Orthorhombic Li4C2P3N from first principles

Li4C2P3N was modelled from Li2CN2 (I4/mmm) by replacing 75% of the N by P in an ordered pattern.

Structure relaxed by PBEsol in the program VASP. Also run on that structure: the hybrid HSE06@PBE (GPAW). Relaxed separately: the machine-learned potential PET-OMat-S.

Computing times, on virtual CPUs of a shared server
Method | k-points | One run
PBEsol (VASP) | 6×6×5 | not given
HSE06@PBE (GPAW) | 3×3×3 | 2.5 min on 2 CPUs
PET-OMat-S | n/a | under 1 s on 1 CPU
One run is the wall time to compute the 10-atom cell from scratch, at fixed geometry with those k-points, plus any analysis of its bands, orbitals and charges, which differs between methods.

The formation energy's elemental references include diamond-cubic C and orthorhombic P.

The crystal is orthorhombic (Amm2). Its primitive cell in fractional coordinates:
a, b, c = 5.772, 5.772, 6.539 Å; α, β, γ = 90°, 90°, 67.92°
Li 0.4658 0.0155 0.2214
Li 0.0155 0.4658 0.7786
Li 0.0155 0.4658 0.2214
Li 0.4658 0.0155 0.7786
C 0.0289 0.0289 0
C 0.4999 0.4999 0.5
P 0.8541 0.8541 0
P 0.3272 0.3272 0.5
P 0.6707 0.6707 0.5
N 0.1566 0.1566 0

At 0 K, PET-OMat-S finds no imaginary vibration in a supercell of 80 atoms. Its PBEsol energy of mixing from Li2CN2 and Li2CP2 in the I4/mmm structure is +24 meV/atom.

Method | Band gap (eV) | Formation energy (eV/atom) | Volume per atom (Å³) | Bulk modulus (GPa)
PBEsol | 0.49 | −0.125 | 20.19 | n/a
HSE06@PBE | 0.96 | n/a | n/a | n/a
PET-OMat-S | n/a | −0.212 | 20.77 | 23

In PBEsol the gap is direct in this ordered cell; the valence edge is mainly P p; the conduction edge is mainly C p.